Eu2CoSi2O7 (P-421m)

The starting structure is that of Ba2CoGe2O7 (P-421m), with Ba replaced by Eu, and Ge replaced by Si.

Method
VASP relaxed the atoms and the lattice in PBE+U, with PBE PAW potentials (O, Si, Co, Eu), a 520 eV cutoff, Gaussian smearing of 0.05 eV, U = 3.32 eV on Co d, U = 6 eV on Eu f and 3×3×5 k-points along the computed cell's own vectors. The spins are collinear and spin–orbit coupling is left out, so no moment has an orbital part. An atom's moment is the part within a sphere round it, so the atoms' moments needn't add up to the cell's. In a test, such moments on V to Ni lay typically 0.2 to 0.4 μB from measured ordered moments. In a test, a search of spin orders like the one below ended with antiparallel spins for three in four known antiferromagnets, and with parallel ones for seven in eight ferromagnets.

Computing times, on virtual CPUs of a shared server
Method | k-points | Work | Runs | Total CPU time
PBE+U (VASP) | 3×3×5 | 1 cell of 24 atoms, relaxed | 6 | 21 h
A total includes any relaxation, mostly from another method's geometry, and further runs for band edges, spin states, other properties or references, whose cells and meshes can differ.

The PBE+U formation energy is against the pure elements, each relaxed by the same method but with no U on Co. It includes the fitted corrections of Wang et al. (2021) that the Materials Project uses: −0.687 eV for each O and −1.638 eV for each Co. In a test on known compounds, such values lay typically 0.05 eV per atom from measured enthalpies, and over 0.18 in one case of ten. It doesn't show whether the crystal is stable against other compounds.

Structure
The crystal is tetragonal, P-421m (No. 113), with a = 8.104 Å, c = 5.230 Å. These and the sites are of the conventional cell, and the computed one has 24 atoms.

Element | Site | Position | Spin moment in PBE+U (μB)
O | 2c | 0, 1/2, 0.1604 | −0.01
O | 4e | 0.6403, 0.1403, 0.2558 | −0.02
O | 8f | 0.0799, 0.1909, 0.1996 | −0.05
Si | 4e | 0.1386, 0.3614, 0.0535 | 0.00
Co | 2a | 0, 0, 0 | −2.71
Eu | 4e | 0.3337, 0.1663, 0.4925 | 6.73

Results
Net spin moment of the 24-atom cell: PBE+U gives 22.00 μB
Formation energy: PBE+U gives −3.065 eV/atom
Volume: PBE+U gives 14.31 Å³ per atom

In PBE+U the state given has antiparallel spins that don't cancel, and a gap at the computed k-points. Its spins started with sizes of 4 μB on Co and 7 μB on Eu. The crystal was first relaxed from a start with parallel spins, and two other patterns of signs were then tried at that geometry. The lower lay 6 meV per atom of Co or Eu below the first state, so it was relaxed in its turn and is the one given. The first had parallel spins, with a net moment of 34.00 μB for this cell. So small a difference leaves the true order open. The relaxation kept the symmetry of the atoms and their starting spins. Any distortions of under 0.02 Å were then averaged out.